Relaxed structures: ZrTi3O8

One point defect at a time was put into ZrTi3O8: O vacancy (site 2 of 8); Zr-on-Ti antisite (site 2 of 3). The perfect cell has 36 atoms. Its lattice was held, and the atoms relaxed.

A neutral O vacancy (site 2 of 8) in ZrTi3O8 (Cm), 36-atom cell, spin-polarized, relaxed in PBEsol (VASP):
35
Lattice="-2.7795 0 7.1261 5.2833 5.7562 0.0387 -5.2833 5.7562 -0.0387" pbc="T T T"
Ti 0.037 3.849 0.065
Ti 5.252 5.756 0.059
Ti 0.037 7.663 0.065
O 1.834 3.913 0.788
O 1.834 7.6 0.788
O -5.477 5.756 1.849
O -0.308 3.856 1.951
O -0.308 7.656 1.951
O -3.245 3.854 2.693
Ti 1.594 3.859 2.687
Ti -3.672 5.756 2.692
O -3.245 7.659 2.693
Ti 1.594 7.653 2.687
O 1.973 5.756 2.892
O -1.826 1.896 3.364
O -1.8 5.756 3.376
O -1.826 9.616 3.364
Ti -1.448 3.832 3.516
Ti -1.448 7.68 3.516
Ti 3.878 5.756 3.604
O 0.473 3.714 4.215
O -4.82 5.756 4.206
O 0.473 7.798 4.215
O -1.754 3.826 5.445
O -1.754 7.687 5.445
O -7.022 5.756 5.459
Zr 0.22 3.812 6.224
Zr -5.059 5.756 6.197
Zr 0.22 7.701 6.224
O 0.705 5.756 6.383
O -4.664 3.865 6.665
O -4.664 7.647 6.665
O -3.065 1.932 6.992
O -3.057 5.756 6.968
O -3.065 9.581 6.992

A neutral Zr-on-Ti antisite (site 2 of 3) in ZrTi3O8 (Cm), 36-atom cell, relaxed in PBEsol (VASP):
36
Lattice="-2.7795 0 7.1261 5.2833 5.7562 0.0387 -5.2833 5.7562 -0.0387" pbc="T T T"
Ti -5.186 5.756 0.002
Ti 0.055 3.817 0.066
Ti 0.055 7.695 0.066
O 1.854 3.812 0.791
O -3.368 5.756 0.765
O 1.854 7.7 0.791
O -0.362 3.801 1.937
O -5.53 5.756 1.866
O -0.362 7.711 1.937
Ti -3.673 5.756 2.643
Ti 1.516 3.814 2.681
Ti 1.516 7.698 2.681
O -3.33 3.854 2.792
O 1.852 5.756 2.799
O -3.33 7.658 2.792
O -1.936 1.984 3.391
O -1.83 5.756 3.368
O -1.936 9.529 3.391
Ti -1.492 3.853 3.547
Ti -1.492 7.66 3.547
Zr 3.823 5.756 3.564
O 0.418 3.805 4.213
O -4.741 5.756 4.214
O 0.418 7.707 4.213
O -1.737 3.863 5.46
O -6.95 5.756 5.51
O -1.737 7.649 5.46
Zr 0.245 3.845 6.235
Zr -4.964 5.756 6.233
Zr 0.245 7.668 6.235
O -4.509 3.821 6.423
O -4.509 7.692 6.423
O 0.778 5.756 6.451
O -3.024 1.911 7.01
O -3.024 9.601 7.01
O -3.007 5.756 7.066
